Computed properties of Pb2BiO3 (Immm)

Pb2BiO3 was built from Ba2BiO3 (Immm) by replacing Ba by Pb.

How was it computed?
r2SCAN: meta-GGA DFT, gave the structure
HSE06: hybrid DFT, relaxed for itself
PBEsol: plane-wave DFT, relaxed for itself
SevenNet-0: machine-learned potential, relaxed for itself

Computing times, on virtual CPUs of a shared Intel Xeon server
Method | k-points | One run
r2SCAN | 11×11×11 | 2.5 min on 2 CPUs
PBEsol | 11×11×11 | 5.1 min on 1 CPU
r2SCAN+rVV10 | 11×11×11 | 2.9 min on 2 CPUs
HSE06 | 9×9×9 | 4.9 min on 8 CPUs
SevenNet-0 | n/a | under 1 s on 1 CPU
One run is the wall time to compute the 6-atom cell from scratch, at fixed geometry with those k-points, plus any analysis of its bands, orbitals and charges, which differs between methods.

A machine-learned potential finds that this structure, once disturbed, distorts and gains at least 122 meV per atom. HSE06 tends to make a metal's bands too wide and its moments too large, so a GGA is often nearer to measurement. The density of states is a broadened average over interpolated bands, and can be 20% or more from the value at the Fermi level itself.

Where are the atoms?
data_Pb2BiO3
_symmetry_space_group_name_H-M 'Immm'
_symmetry_Int_Tables_number 71
_cell_length_a 3.511
_cell_length_b 4.467
_cell_length_c 13.879
_cell_angle_alpha 90
_cell_angle_beta 90
_cell_angle_gamma 90
loop_
_atom_site_label
_atom_site_fract_x
_atom_site_fract_y
_atom_site_fract_z
O1 0 0.5 0
O2 0 0 0.1728
Pb1 0 0 0.339
Bi1 0 0 0

What does the calculation predict?
Method | Formation energy (eV/atom) | Volume per atom (Å³) | Density of states at E_F (states/eV per atom) | Highest phonon at Γ (cm⁻¹)
r2SCAN | −0.874 | 18.14 | 0.12 | 412
HSE06 | −0.658 | 18.06 | 0.11 | n/a
PBEsol | −0.841 | 17.70 | 0.14 | 410
SevenNet-0 | −0.851 | 19.17 | n/a | 379

It has no band gap in r2SCAN. It has none in HSE06 either.

What is known of its stability?
At 0 K, r2SCAN finds it unstable, with imaginary vibration at the zone centre (down to 193i cm⁻¹).